Crystal record: Sc4YInN6 (Pm)

Sc4YInN6 was modelled from Sc2InN3 (P21/m; itself made from ScN by substitution) by replacing 50% of the In by Al in an ordered pattern, then replacing Al by Y.

The geometry is from PBEsol (420 eV cutoff) under symmetry constraints. Single-point runs followed with the hybrid HSE06+D3(BJ)-ATM. Values from the machine-learned potential MACE-MPA-0 follow a separate relaxation.

Computing times, on virtual CPUs of a shared Intel Xeon (Granite Rapids) server
Method | k-points | One run
PBEsol | 4×8×3 | 2.2 min on 1 CPU
r2SCAN | 4×8×3 | 48 s on 1 CPU
HSE06+D3(BJ)-ATM | 3×4×2 | 5.9 min on 1 CPU
MACE-MPA-0 | n/a | under 1 s on 1 CPU
One run is the wall time to compute the 12-atom cell from scratch, at fixed geometry with those k-points, plus any analysis of its bands, orbitals and charges, which differs between methods.

Property | PBEsol | HSE06+D3(BJ)-ATM | MACE-MPA-0
Band gap (eV) | 0.46 | 1.56 | n/a
Formation energy (eV/atom) | −1.613 | n/a | −1.526
Volume per atom (Å³) | 11.92 | n/a | 12.28
Bulk modulus (GPa) | 196 | n/a | 177
Harmonic-mean electron mass (m_e) | 0.248 | n/a | n/a

In PBEsol the gap is direct; the valence edge is mainly N p; the conduction edge is mainly Sc d and Y d.

At 0 K, MACE-MPA-0 finds no imaginary vibration in a supercell of 24 atoms.

data_Sc4YInN6
_symmetry_space_group_name_H-M 'Pm'
_symmetry_Int_Tables_number 6
_cell_length_a 5.61
_cell_length_b 3.234
_cell_length_c 7.88
_cell_angle_alpha 90
_cell_angle_beta 90.17
_cell_angle_gamma 90
loop_
_atom_site_label
_atom_site_fract_x
_atom_site_fract_y
_atom_site_fract_z
N1 0.5759 0.5 0.8375
N2 0.4269 0 0.162
N3 0.2651 0.5 0.5023
N4 0.0929 0 0.8418
N5 0.9103 0.5 0.1593
N6 0.729 0 0.4953
Sc1 0.7485 0 0.0052
Sc2 0.5775 0.5 0.3317
Sc3 0.4185 0 0.6692
Sc4 0.2537 0.5 0.0011
Y1 0.9173 0.5 0.6657
In1 0.0843 0 0.3288